Relaxed structures: Hf4SnS7Se3

In Hf4SnS7Se3, one Hf atom in 12 (site 3 of 4) was replaced by Zr or Bi. All runs used one cell of 45 atoms, in which the atoms and the lattice relaxed.

Hf4SnS7Se3 (P3m1), relaxed in r2SCAN+rVV10:
{"group": "P3m1", "cell": {"a": 3.675, "c": 30.005}, "sites": [["Hf", "1a", 0, 0, 0.3992], ["Hf", "1a", 0, 0, 0.6021], ["Hf", "1a", 0, 0, 0.7969], ["Hf", "1a", 0, 0, 0.9998], ["S", "1b", "1/3", "2/3", 0.0463], ["S", "1b", "1/3", "2/3", 0.2525], ["S", "1b", "1/3", "2/3", 0.6493], ["S", "1b", "1/3", "2/3", 0.8442], ["S", "1c", "2/3", "1/3", 0.3528], ["S", "1c", "2/3", "1/3", 0.5548], ["S", "1c", "2/3", "1/3", 0.7497], ["Se", "1b", "1/3", "2/3", 0.453], ["Se", "1c", "2/3", "1/3", 0.1497], ["Se", "1c", "2/3", "1/3", 0.9461], ["Sn", "1a", 0, 0, 0.2036]]}

Hf4SnS7Se3 (P3m1), relaxed in HSE06+D3(BJ):
{"group": "P3m1", "cell": {"a": 3.638, "c": 28.972}, "sites": [["Hf", "1a", 0, 0, 0.0001], ["Hf", "1a", 0, 0, 0.3989], ["Hf", "1a", 0, 0, 0.6018], ["Hf", "1a", 0, 0, 0.7972], ["S", "1b", "1/3", "2/3", 0.3505], ["S", "1b", "1/3", "2/3", 0.5527], ["S", "1b", "1/3", "2/3", 0.7481], ["S", "1c", "2/3", "1/3", 0.0486], ["S", "1c", "2/3", "1/3", 0.2537], ["S", "1c", "2/3", "1/3", 0.651], ["S", "1c", "2/3", "1/3", 0.8465], ["Se", "1b", "1/3", "2/3", 0.1482], ["Se", "1b", "1/3", "2/3", 0.9443], ["Se", "1c", "2/3", "1/3", 0.4547], ["Sn", "1a", 0, 0, 0.2036]]}

Zr substituting for Hf (site 3 of 4) in Hf4SnS7Se3 (P3m1), 1 in 12, relaxed in r2SCAN+D3(BJ):
{"group": "P31m", "cell": {"a": 6.37, "c": 29.973}, "sites": [["Hf", "1a", 0, 0, 0.3991], ["Hf", "1a", 0, 0, 0.7969], ["Hf", "1a", 0, 0, 0.9999], ["Hf", "2b", "1/3", "2/3", 0.3991], ["Hf", "2b", "1/3", "2/3", 0.6021], ["Hf", "2b", "1/3", "2/3", 0.7969], ["Hf", "2b", "1/3", "2/3", 0.9999], ["S", "3c", 0, 0.3333, 0.2524], ["S", "3c", 0, "1/3", 0.0464], ["S", "3c", 0, 0.3333, 0.8441], ["S", "3c", 0, 0.3361, 0.6495], ["S", "3c", 0, 0.6638, 0.5546], ["S", "3c", 0, 0.6666, 0.3527], ["S", "3c", 0, 0.6667, 0.7498], ["Se", "3c", 0, 0.3333, 0.4528], ["Se", "3c", 0, 0.6667, 0.1498], ["Se", "3c", 0, "2/3", 0.9462], ["Sn", "1a", 0, 0, 0.2037], ["Sn", "2b", "1/3", "2/3", 0.2037], ["Zr", "1a", 0, 0, 0.602]]}

Zr substituting for Hf (site 3 of 4) in Hf4SnS7Se3 (P3m1), 1 in 12, relaxed in rVV10:
{"group": "P31m", "cell": {"a": 6.451, "c": 29.845}, "sites": [["Hf", "1a", 0, 0, 0.399], ["Hf", "1a", 0, 0, 0.7966], ["Hf", "1a", 0, 0, 0.9998], ["Hf", "2b", "1/3", "2/3", 0.399], ["Hf", "2b", "1/3", "2/3", 0.6022], ["Hf", "2b", "1/3", "2/3", 0.7966], ["Hf", "2b", "1/3", "2/3", 0.9998], ["S", "3c", 0, 0.3333, 0.8446], ["S", "3c", 0, 0.3333, 0.0468], ["S", "3c", 0, 0.3337, 0.2544], ["S", "3c", 0, 0.3357, 0.6503], ["S", "3c", 0, 0.6641, 0.5541], ["S", "3c", 0, 0.6667, 0.3521], ["S", "3c", 0, 0.6667, 0.7488], ["Se", "3c", 0, 0.3333, 0.454], ["Se", "3c", 0, 0.6667, 0.9448], ["Se", "3c", 0, 0.6673, 0.1483], ["Sn", "1a", 0, 0, 0.2042], ["Sn", "2b", "1/3", "2/3", 0.204], ["Zr", "1a", 0, 0, 0.6021]]}

Zr substituting for Hf (site 3 of 4) in Hf4SnS7Se3 (P3m1), 1 in 12, relaxed in r2SCAN+rVV10:
{"group": "P31m", "cell": {"a": 6.371, "c": 29.995}, "sites": [["Hf", "1a", 0, 0, 0.3992], ["Hf", "1a", 0, 0, 0.7969], ["Hf", "1a", 0, 0, 0.9998], ["Hf", "2b", "1/3", "2/3", 0.3992], ["Hf", "2b", "1/3", "2/3", 0.6021], ["Hf", "2b", "1/3", "2/3", 0.7969], ["Hf", "2b", "1/3", "2/3", 0.9998], ["S", "3c", 0, 0.3333, 0.0462], ["S", "3c", 0, 0.3333, 0.2525], ["S", "3c", 0, 0.3333, 0.8442], ["S", "3c", 0, 0.3362, 0.6496], ["S", "3c", 0, 0.6637, 0.5546], ["S", "3c", 0, 0.6666, 0.3528], ["S", "3c", 0, 0.6667, 0.7498], ["Se", "3c", 0, 0.3333, 0.4529], ["Se", "3c", 0, "2/3", 0.1497], ["Se", "3c", 0, "2/3", 0.9461], ["Sn", "1a", 0, 0, 0.2036], ["Sn", "2b", "1/3", "2/3", 0.2036], ["Zr", "1a", 0, 0, 0.602]]}

Zr substituting for Hf (site 3 of 4) in Hf4SnS7Se3 (P3m1), 1 in 12, relaxed in HSE06+D3(BJ):
{"group": "P31m", "cell": {"a": 6.304, "c": 28.938}, "sites": [["Hf", "1a", 0, 0, 0.0002], ["Hf", "1a", 0, 0, 0.3989], ["Hf", "1a", 0, 0, 0.797], ["Hf", "2b", "1/3", "2/3", 0.0002], ["Hf", "2b", "1/3", "2/3", 0.3989], ["Hf", "2b", "1/3", "2/3", 0.6018], ["Hf", "2b", "1/3", "2/3", 0.797], ["S", "3c", 0, 0.3333, 0.0487], ["S", "3c", 0, 0.3333, 0.8463], ["S", "3c", 0, 0.3334, 0.2538], ["S", "3c", 0, 0.3351, 0.6512], ["S", "3c", 0, 0.6647, 0.5525], ["S", "3c", 0, 0.6666, 0.3505], ["S", "3c", 0, 0.6667, 0.7479], ["Se", "3c", 0, 0.3333, 0.4548], ["Se", "3c", 0, 0.6667, 0.9443], ["Se", "3c", 0, 0.6667, 0.1483], ["Sn", "1a", 0, 0, 0.2037], ["Sn", "2b", "1/3", "2/3", 0.2037], ["Zr", "1a", 0, 0, 0.6017]]}

Bi substituting for Hf (site 3 of 4) in Hf4SnS7Se3 (P3m1), 1 in 12, relaxed in r2SCAN+D3(BJ):
{"group": "P31m", "cell": {"a": 6.398, "c": 29.994}, "sites": [["Bi", "1a", 0, 0, 0.6022], ["Hf", "1a", 0, 0, 0.0002], ["Hf", "1a", 0, 0, 0.3981], ["Hf", "1a", 0, 0, 0.7978], ["Hf", "2b", "1/3", "2/3", 0.0002], ["Hf", "2b", "1/3", "2/3", 0.3983], ["Hf", "2b", "1/3", "2/3", 0.6019], ["Hf", "2b", "1/3", "2/3", 0.7977], ["S", "3c", 0, 0.3333, 0.0464], ["S", "3c", 0, 0.3334, 0.2519], ["S", "3c", 0, 0.3335, 0.8449], ["S", "3c", 0, 0.3564, 0.6513], ["S", "3c", 0, 0.6446, 0.5525], ["S", "3c", 0, 0.6665, 0.3521], ["S", "3c", 0, 0.6669, 0.7511], ["Se", "3c", 0, 0.333, 0.4518], ["Se", "3c", 0, 0.6667, 0.9468], ["Se", "3c", 0, 0.6668, 0.1497], ["Sn", "1a", 0, 0, 0.2034], ["Sn", "2b", "1/3", "2/3", 0.2033]]}

Bi substituting for Hf (site 3 of 4) in Hf4SnS7Se3 (P3m1), 1 in 12, relaxed in rVV10:
{"group": "P31m", "cell": {"a": 6.486, "c": 29.782}, "sites": [["Bi", "1a", 0, 0, 0.6023], ["Hf", "1a", 0, 0, 0.398], ["Hf", "1a", 0, 0, 0.7974], ["Hf", "1a", 0, 0, 0.9999], ["Hf", "2b", "1/3", "2/3", 0.3986], ["Hf", "2b", "1/3", "2/3", 0.6021], ["Hf", "2b", "1/3", "2/3", 0.7973], ["Hf", "2b", "1/3", "2/3", 0.9999], ["S", "3c", 0, 0.3333, 0.254], ["S", "3c", 0, 0.3333, 0.0468], ["S", "3c", 0, 0.3335, 0.8452], ["S", "3c", 0, 0.3599, 0.6526], ["S", "3c", 0, 0.6402, 0.5514], ["S", "3c", 0, 0.6661, 0.3517], ["S", "3c", 0, 0.667, 0.7499], ["Se", "3c", 0, 0.3324, 0.4534], ["Se", "3c", 0, 0.6666, 0.1482], ["Se", "3c", 0, 0.6667, 0.9452], ["Sn", "1a", 0, 0, 0.2037], ["Sn", "2b", "1/3", "2/3", 0.2038]]}

Bi substituting for Hf (site 3 of 4) in Hf4SnS7Se3 (P3m1), 1 in 12, relaxed in r2SCAN+rVV10:
{"group": "P31m", "cell": {"a": 6.398, "c": 30.004}, "sites": [["Bi", "1a", 0, 0, 0.6022], ["Hf", "1a", 0, 0, 0], ["Hf", "1a", 0, 0, 0.3982], ["Hf", "1a", 0, 0, 0.7979], ["Hf", "2b", "1/3", "2/3", 0], ["Hf", "2b", "1/3", "2/3", 0.3985], ["Hf", "2b", "1/3", "2/3", 0.602], ["Hf", "2b", "1/3", "2/3", 0.7977], ["S", "3c", 0, 0.3333, 0.252], ["S", "3c", 0, 0.3333, 0.0463], ["S", "3c", 0, 0.3335, 0.845], ["S", "3c", 0, 0.3567, 0.6514], ["S", "3c", 0, 0.6441, 0.5524], ["S", "3c", 0, 0.6664, 0.3522], ["S", "3c", 0, 0.6669, 0.751], ["Se", "3c", 0, 0.333, 0.452], ["Se", "3c", 0, 0.6667, 0.1496], ["Se", "3c", 0, "2/3", 0.9466], ["Sn", "1a", 0, 0, 0.2033], ["Sn", "2b", "1/3", "2/3", 0.2033]]}
